Relaxed structures: La4PdGe8

In La4PdGe8 at 5 GPa, every La atom was replaced by Sc, Y or Hf. Each began in the structure of La4PdGe8, and the atoms and the lattice relaxed at 5 GPa within its symmetry.

La4PdGe8 (Pmm2), at 5 GPa, relaxed in PBEsol (GPAW):
{"group": "Pmm2", "cell": {"a": 4.027, "b": 4.168, "c": 16.782}, "sites": [["Ge", "1a", 0, 0, 0.4644], ["Ge", "1a", 0, 0, 0.7457], ["Ge", "1b", 0, 0.5, 0.2351], ["Ge", "1b", 0, 0.5, 0.948], ["Ge", "1c", 0.5, 0, 0.2347], ["Ge", "1c", 0.5, 0, 0.5544], ["Ge", "1d", 0.5, 0.5, 0.0407], ["Ge", "1d", 0.5, 0.5, 0.7574], ["La", "1a", 0, 0, 0.1015], ["La", "1b", 0, 0.5, 0.6101], ["La", "1c", 0.5, 0, 0.8927], ["La", "1d", 0.5, 0.5, 0.3974], ["Pd", "1a", 0, 0, 0.318]]}

Sc4PdGe8 (Pmm2), at 5 GPa, relaxed in PBEsol (GPAW):
{"group": "Pmm2", "cell": {"a": 3.764, "b": 3.792, "c": 15.428}, "sites": [["Ge", "1a", 0, 0, 0.4774], ["Ge", "1a", 0, 0, 0.7534], ["Ge", "1b", 0, 0.5, 0.2192], ["Ge", "1b", 0, 0.5, 0.9274], ["Ge", "1c", 0.5, 0, 0.2176], ["Ge", "1c", 0.5, 0, 0.5833], ["Ge", "1d", 0.5, 0.5, 0.0385], ["Ge", "1d", 0.5, 0.5, 0.756], ["Pd", "1a", 0, 0, 0.3249], ["Sc", "1a", 0, 0, 0.0829], ["Sc", "1b", 0, 0.5, 0.6159], ["Sc", "1c", 0.5, 0, 0.8923], ["Sc", "1d", 0.5, 0.5, 0.4111]]}

Hf4PdGe8 (Pmm2), at 5 GPa, relaxed in PBEsol (GPAW):
{"group": "Pmm2", "cell": {"a": 3.733, "b": 3.751, "c": 15.635}, "sites": [["Ge", "1a", 0, 0, 0.2461], ["Ge", "1a", 0, 0, 0.525], ["Ge", "1b", 0, 0.5, 0.42], ["Ge", "1b", 0, 0.5, 0.7812], ["Ge", "1c", 0.5, 0, 0.0712], ["Ge", "1c", 0.5, 0, 0.7821], ["Ge", "1d", 0.5, 0.5, 0.2468], ["Ge", "1d", 0.5, 0.5, 0.9585], ["Hf", "1a", 0, 0, 0.9183], ["Hf", "1b", 0, 0.5, 0.1114], ["Hf", "1c", 0.5, 0, 0.3817], ["Hf", "1d", 0.5, 0.5, 0.5831], ["Pd", "1a", 0, 0, 0.6746]]}
